Relaxed structures: ScIn2AlN4

In ScIn2AlN4, one Al atom in 4 was replaced by Zn or Ge. All runs used one cell of 32 atoms, in which the atoms and the lattice relaxed.

ScIn2AlN4 (P2/m), relaxed in HISS:
{"group": "P2/m", "cell": {"a": 5.439, "b": 3.149, "c": 5.441, "beta": 109.46}, "sites": [["Al", "1f", 0, 0.5, 0.5], ["In", "1e", 0.5, 0.5, 0], ["In", "1g", 0.5, 0, 0.5], ["N", "2m", 0.2289, 0, 0.732], ["N", "2n", 0.2336, 0.5, 0.2542], ["Sc", "1a", 0, 0, 0]]}

Zn substituting for Al in ScIn2AlN4 (P2/m), 1 in 4, spin-polarized, relaxed in r2SCAN:
{"group": "C2/m", "cell": {"a": 12.707, "b": 6.38, "c": 8.987, "beta": 90.07}, "sites": [["Al", "2d", 0, 0.5, 0.5], ["Al", "4i", 0.2485, 0.5, 0.0008], ["In", "2a", 0, 0, 0], ["In", "2b", 0, 0.5, 0], ["In", "4i", 0.2468, 0, 0.5001], ["In", "8j", 0.1254, 0.2506, 0.7502], ["N", "4i", 0.0033, 0, 0.2466], ["N", "4i", 0.0035, 0.5, 0.2634], ["N", "4i", 0.2445, 0, 0.2363], ["N", "4i", 0.247, 0.5, 0.2347], ["N", "8j", 0.1196, 0.2624, 0.4985], ["N", "8j", 0.1365, 0.2558, 0.0013], ["Sc", "8j", 0.1246, 0.2495, 0.2497], ["Zn", "2c", 0, 0, 0.5]]}

Zn substituting for Al in ScIn2AlN4 (P2/m), 1 in 4, spin-polarized, relaxed in PBEsol:
{"group": "C2/m", "cell": {"a": 12.668, "b": 6.367, "c": 8.96, "beta": 90.12}, "sites": [["Al", "2d", 0, 0.5, 0.5], ["Al", "4i", 0.2491, 0.5, 0.0008], ["In", "2a", 0, 0, 0], ["In", "2b", 0, 0.5, 0], ["In", "4i", 0.2467, 0, 0.5002], ["In", "8j", 0.1255, 0.2506, 0.75], ["N", "4i", 0.0038, 0, 0.2471], ["N", "4i", 0.0041, 0.5, 0.2631], ["N", "4i", 0.2437, 0, 0.2363], ["N", "4i", 0.2462, 0.5, 0.2347], ["N", "8j", 0.119, 0.2624, 0.4983], ["N", "8j", 0.1369, 0.2555, 0.0014], ["Sc", "8j", 0.1244, 0.2494, 0.2503], ["Zn", "2c", 0, 0, 0.5]]}

Ge substituting for Al in ScIn2AlN4 (P2/m), 1 in 4, relaxed in r2SCAN:
{"group": "C2/m", "cell": {"a": 12.71, "b": 6.38, "c": 9.022, "beta": 90.19}, "sites": [["Al", "2d", 0, 0.5, 0.5], ["Al", "4i", 0.2497, 0.5, 0.0006], ["Ge", "2c", 0, 0, 0.5], ["In", "2a", 0, 0, 0], ["In", "2b", 0, 0.5, 0], ["In", "4i", 0.2484, 0, 0.5004], ["In", "8j", 0.1254, 0.2516, 0.7516], ["N", "4i", 0.0036, 0.5, 0.2628], ["N", "4i", 0.0037, 0, 0.254], ["N", "4i", 0.2455, 0, 0.2373], ["N", "4i", 0.2478, 0.5, 0.2348], ["N", "8j", 0.1159, 0.256, 0.4983], ["N", "8j", 0.136, 0.2536, 0.0019], ["Sc", "8j", 0.1258, 0.2512, 0.2469]]}

Ge substituting for Al in ScIn2AlN4 (P2/m), 1 in 4, relaxed in PBEsol:
{"group": "C2/m", "cell": {"a": 12.67, "b": 6.366, "c": 9.001, "beta": 90.27}, "sites": [["Al", "2d", 0, 0.5, 0.5], ["Al", "4i", 0.2499, 0, 0.9996], ["Ge", "2c", 0, 0, 0.5], ["In", "2a", 0, 0, 0], ["In", "2b", 0, 0.5, 0], ["In", "4i", 0.2484, 0, 0.5004], ["In", "8j", 0.1253, 0.2516, 0.7515], ["N", "4i", 0.0042, 0.5, 0.2629], ["N", "4i", 0.0042, 0, 0.2556], ["N", "4i", 0.2451, 0, 0.2371], ["N", "4i", 0.2471, 0.5, 0.2345], ["N", "8j", 0.1153, 0.255, 0.498], ["N", "8j", 0.1362, 0.2529, 0.0022], ["Sc", "8j", 0.1259, 0.2513, 0.2469]]}
